Pt3Cd3Ga2 (Pm)

Pt3Cd3Ga2 was modelled from Pt3Hg3In2 (Pm; itself made from Au3In by substitution) by replacing In by Ga, then replacing Hg by Cd.

Structure relaxed by PBE in the program VASP. Relaxed separately: the machine-learned potential PET-OMat-S.

Computing times, on virtual CPUs of a shared server
Method | k-points | One run
PBE (VASP) | 7×9×5 | 3.9 min on 2 CPUs
SCAN (VASP) | 7×9×5 | 4.5 min on 6 CPUs
PET-OMat-S | n/a | under 1 s on 1 CPU
One run is the wall time to compute the 8-atom cell from scratch, at fixed geometry with those k-points, plus any analysis of its bands, orbitals and charges, which differs between methods.

A machine-learned potential finds that this structure, once disturbed, distorts and gains at least 88 meV per atom. The density of states is a broadened average over interpolated bands, and can be 20% or more from the value at the Fermi level itself.

Property | PBE | PET-OMat-S
Formation energy (eV/atom) | −0.277 | −0.288
Volume per atom (Å³) | 20.02 | 19.93
Density of states at E_F (states/eV per atom) | 0.42 | n/a

It has no band gap in PBE. Local-orbital PBE in the program SIESTA has no result, as its relaxation didn't settle in 14 steps.

At 0 K, PET-OMat-S finds almost no stiffness against one strain.

The crystal is monoclinic (Pm). Its primitive cell in POSCAR format:
Pt3Cd3Ga2
1.0
5.078 0 -0.0646
0 4.1775 0
-0.0004 0 7.5488
Ga Pt Cd
2 3 3
Direct
0.7471 0.5 0.6583
0.4185 0 0.8841
0.6387 0.5 0.0099
0.9231 0 0.84
0.2513 0.5 0.716
0.1931 0 0.4703
0.6874 0 0.2591
0.1408 0.5 0.1624